Relaxed structures: LiBaSb

In LiBaSb, every Li atom was replaced by K or Rb. Each began in the structure of LiBaSb, and the atoms and the lattice relaxed within its symmetry.

LiBaSb (P63/mmc), relaxed in AM05 (ABINIT):
{"group": "P6_3/mmc", "cell": {"a": 4.896, "c": 9.014}, "sites": [["Ba", "2a", 0, 0, 0], ["Li", "2c", "1/3", "2/3", 0.25], ["Sb", "2d", "1/3", "2/3", 0.75]]}

LiBaSb (P63/mmc), relaxed in MN15 (VASP):
{"group": "P6_3/mmc", "cell": {"a": 4.913, "c": 9.112}, "sites": [["Ba", "2a", 0, 0, 0], ["Li", "2c", "1/3", "2/3", 0.25], ["Sb", "2d", "1/3", "2/3", 0.75]]}

LiBaSb (P63/mmc), relaxed in HSE06 (VASP):
{"group": "P6_3/mmc", "cell": {"a": 4.904, "c": 9.149}, "sites": [["Ba", "2a", 0, 0, 0], ["Li", "2c", "1/3", "2/3", 0.25], ["Sb", "2d", "1/3", "2/3", 0.75]]}

KBaSb (P63/mmc), unstable to distortion according to a learned potential, relaxed in r2SCAN (VASP):
{"group": "P6_3/mmc", "cell": {"a": 5.713, "c": 8.365}, "sites": [["Ba", "2a", 0, 0, 0], ["K", "2c", "1/3", "2/3", 0.25], ["Sb", "2d", "1/3", "2/3", 0.75]]}

KBaSb (P63/mmc), unstable to distortion according to a learned potential, relaxed in MN15 (VASP):
{"group": "P6_3/mmc", "cell": {"a": 5.722, "c": 8.396}, "sites": [["Ba", "2a", 0, 0, 0], ["K", "2c", "1/3", "2/3", 0.25], ["Sb", "2d", "1/3", "2/3", 0.75]]}

KBaSb (P63/mmc), unstable to distortion according to a learned potential, relaxed in HSE06 (VASP):
{"group": "P6_3/mmc", "cell": {"a": 5.704, "c": 8.406}, "sites": [["Ba", "2a", 0, 0, 0], ["K", "2c", "1/3", "2/3", 0.25], ["Sb", "2d", "1/3", "2/3", 0.75]]}

KBaSb (P63/mmc), unstable to distortion according to a learned potential, relaxed in LDA (SIESTA):
{"group": "P6_3/mmc", "cell": {"a": 5.578, "c": 8.024}, "sites": [["Ba", "2a", 0, 0, 0], ["K", "2c", "1/3", "2/3", 0.25], ["Sb", "2d", "1/3", "2/3", 0.75]]}

RbBaSb (P63/mmc), unstable to distortion according to a learned potential, relaxed in AM05 (ABINIT):
{"group": "P6_3/mmc", "cell": {"a": 5.845, "c": 8.266}, "sites": [["Ba", "2a", 0, 0, 0], ["Rb", "2c", "1/3", "2/3", 0.25], ["Sb", "2d", "1/3", "2/3", 0.75]]}

RbBaSb (P63/mmc), unstable to distortion according to a learned potential, relaxed in r2SCAN (VASP):
{"group": "P6_3/mmc", "cell": {"a": 5.886, "c": 8.344}, "sites": [["Ba", "2a", 0, 0, 0], ["Rb", "2c", "1/3", "2/3", 0.25], ["Sb", "2d", "1/3", "2/3", 0.75]]}

RbBaSb (P63/mmc), unstable to distortion according to a learned potential, relaxed in HSE06 (VASP):
{"group": "P6_3/mmc", "cell": {"a": 5.86, "c": 8.432}, "sites": [["Ba", "2a", 0, 0, 0], ["Rb", "2c", "1/3", "2/3", 0.25], ["Sb", "2d", "1/3", "2/3", 0.75]]}

RbBaSb (P63/mmc), unstable to distortion according to a learned potential, relaxed in LDA (SIESTA):
{"group": "P6_3/mmc", "cell": {"a": 5.741, "c": 7.983}, "sites": [["Ba", "2a", 0, 0, 0], ["Rb", "2c", "1/3", "2/3", 0.25], ["Sb", "2d", "1/3", "2/3", 0.75]]}
